In3Al3As2N3Sb (Cm)

This crystal was built from In3Al3As5Sb (Cm; itself made from InAs by substitution) by replacing 60% of the As by N in an ordered pattern.

Structure relaxed by r2SCAN in our DFT code. Relaxed separately: PBEsol (our DFT code) and the machine-learned potential PET-OMAD-S.

Computing times, on virtual CPUs of a shared AMD EPYC server
Method | k-points | One run
r2SCAN (our DFT code) | 8×8×8 | 3.5 min on 2 CPUs
r2SCAN (VASP) | 8×8×8 | not given
PBEsol (our DFT code) | 8×8×8 | 4.2 min on 1 CPU
r2SCAN-L (VASP) | 8×8×8 | not given
r2SCAN (our DFT code, second run) | 8×8×8 | 1.9 min on 2 CPUs
HISS+SOC (our DFT code) | 4×4×4 | 7 min on 8 CPUs
HSE06 (our DFT code) | 8×8×8 | 3.3 min on 16 CPUs
PET-OMAD-S | n/a | under 1 s on 1 CPU
One run is the wall time to compute the 12-atom cell from scratch, at fixed geometry with those k-points, plus any analysis of its bands, orbitals and charges, which differs between methods.

The density of states is a broadened average over interpolated bands, and can be 20% or more from the value at the Fermi level itself.

The crystal is monoclinic (Cm). Its primitive cell in POSCAR format:
In3Al3As2N3Sb
1.0
0 -3.7274 0
-6.3477 1.8637 0.024
-1.6936 1.8637 -9.7523
Al N As In Sb
3 3 2 3 1
Direct
0.4984 0.0884 0.9085
0.8534 0.7002 0.0067
0.1381 0.5919 0.6842
0.994 0.9977 0.9903
0.0144 0.5174 0.5114
0.6667 0.9988 0.3347
0.3291 0.9811 0.6771
0.6536 0.4753 0.8318
0.841 0.166 0.516
0.5334 0.6546 0.4123
0.1391 0.0666 0.2115
0.3388 0.512 0.1656

At 0 K, PET-OMAD-S finds it unstable, with imaginary vibration in a supercell of 48 atoms (down to 26i cm⁻¹).

Property | r2SCAN | PBEsol | PET-OMAD-S
Formation energy (eV/atom) | −0.306 | −0.189 | −0.209
Volume per atom (Å³) | 19.24 | 19.06 | 19.07
Bulk modulus (GPa) | n/a | n/a | 87
Density of states within 0.4 eV of E_F (states/eV per atom) | 0.09 | 0.12 | n/a

It has no band gap in r2SCAN. It has none in HSE06 either.